Relaxed structures: WMoSe2Te2

One point defect at a time was put into WMoSe2Te2: Se vacancy (next to 3 Mo); Mo vacancy; Se-on-Te antisite (next to 3 Mo). The perfect cell has 24 atoms. Its lattice was held, and the atoms relaxed.

A neutral Se-on-Te antisite (next to 3 Mo) in WMoSe2Te2 (P3m1), 24-atom cell, relaxed in rev-vdW-DF2 (VASP):
{"group": "P3m1", "cell": {"a": 6.836, "c": 13.594}, "sites": [["Mo", "1c", "2/3", "1/3", 0.7636], ["Mo", "3d", 0.164, 0.3281, 0.7631], ["Se", "1a", 0, 0, 0.6416], ["Se", "1a", 0, 0, 0.8855], ["Se", "1c", "2/3", "1/3", 0.1152], ["Se", "3d", 0.0011, 0.5006, 0.8822], ["Se", "3d", 0.1668, 0.3337, 0.115], ["Te", "1c", "2/3", "1/3", 0.3734], ["Te", "3d", 0.0001, 0.5001, 0.6259], ["Te", "3d", 0.1662, 0.3325, 0.3737], ["W", "1a", 0, 0, 0.2349], ["W", "3d", 0.0003, 0.5002, 0.2354]]}
